Relaxed structures: PaPt3

In PaPt3, one Pa atom in 6 was replaced by Zr or Hf. All runs used one cell of 24 atoms, in which the atoms and the lattice relaxed.

PaPt3 (P63/mmc), relaxed in r2SCAN+D3(BJ)-ATM:
{"group": "P6_3/mmc", "cell": {"a": 5.707, "c": 5.066}, "sites": [["Pa", "2c", "1/3", "2/3", 0.25], ["Pt", "6h", 0.1652, 0.3305, 0.75]]}

Zr substituting for Pa in PaPt3 (P63/mmc), 1 in 6, relaxed in r2SCAN:
{"group": "R32", "cell": {"a": 9.883, "c": 15.071}, "sites": [["Pa", "6c", 0, 0, 0.1684], ["Pa", "9d", 0, 0.6658, 0], ["Pt", "9d", 0, 0.1685, 0], ["Pt", "9e", 0, 0.4985, 0.5], ["Pt", "18f", 0.0001, 0.498, 0.1664], ["Pt", "18f", 0.0002, 0.167, 0.6628], ["Zr", "3b", 0, 0, 0.5]]}

Zr substituting for Pa in PaPt3 (P63/mmc), 1 in 6, relaxed in PBEsol:
{"group": "R32", "cell": {"a": 9.828, "c": 14.904}, "sites": [["Pa", "6c", 0, 0, 0.1684], ["Pa", "9d", 0, 0.6658, 0], ["Pt", "9d", 0, 0.1685, 0], ["Pt", "9e", 0, 0.4983, 0.5], ["Pt", "18f", 0.0001, 0.167, 0.6631], ["Pt", "18f", 0.0002, 0.4981, 0.1664], ["Zr", "3b", 0, 0, 0.5]]}

Zr substituting for Pa in PaPt3 (P63/mmc), 1 in 6, relaxed in r2SCAN+D3(BJ)-ATM:
{"group": "R32", "cell": {"a": 9.866, "c": 15.022}, "sites": [["Pa", "6c", 0, 0, 0.1684], ["Pa", "9d", 0, 0.6658, 0], ["Pt", "9d", 0, 0.1685, 0], ["Pt", "9e", 0, 0.4984, 0.5], ["Pt", "18f", 0.0002, 0.167, 0.6629], ["Pt", "18f", 0.0002, 0.4981, 0.1663], ["Zr", "3b", 0, 0, 0.5]]}

Hf substituting for Pa in PaPt3 (P63/mmc), 1 in 6, relaxed in r2SCAN:
{"group": "R32", "cell": {"a": 9.879, "c": 15.057}, "sites": [["Hf", "3b", 0, 0, 0.5], ["Pa", "6c", 0, 0, 0.1686], ["Pa", "9d", 0, 0.666, 0], ["Pt", "9d", 0, 0.1687, 0], ["Pt", "9e", 0, 0.4984, 0.5], ["Pt", "18f", 0, 0.1666, 0.3379], ["Pt", "18f", 0.0007, 0.4984, 0.1664]]}

Hf substituting for Pa in PaPt3 (P63/mmc), 1 in 6, relaxed in PBEsol:
{"group": "R32", "cell": {"a": 9.825, "c": 14.894}, "sites": [["Hf", "3b", 0, 0, 0.5], ["Pa", "6c", 0, 0, 0.1685], ["Pa", "9d", 0, 0.666, 0], ["Pt", "9d", 0, 0.1686, 0], ["Pt", "9e", 0, 0.4983, 0.5], ["Pt", "18f", 0, 0.1667, 0.3375], ["Pt", "18f", 0.0007, 0.4983, 0.1664]]}

Hf substituting for Pa in PaPt3 (P63/mmc), 1 in 6, relaxed in r2SCAN+D3(BJ)-ATM:
{"group": "R32", "cell": {"a": 9.862, "c": 15.009}, "sites": [["Hf", "3b", 0, 0, 0.5], ["Pa", "6c", 0, 0, 0.1686], ["Pa", "9d", 0, 0.666, 0], ["Pt", "9d", 0, 0.1687, 0], ["Pt", "9e", 0, 0.4983, 0.5], ["Pt", "18f", 0, 0.1666, 0.3378], ["Pt", "18f", 0.0008, 0.4985, 0.1663]]}
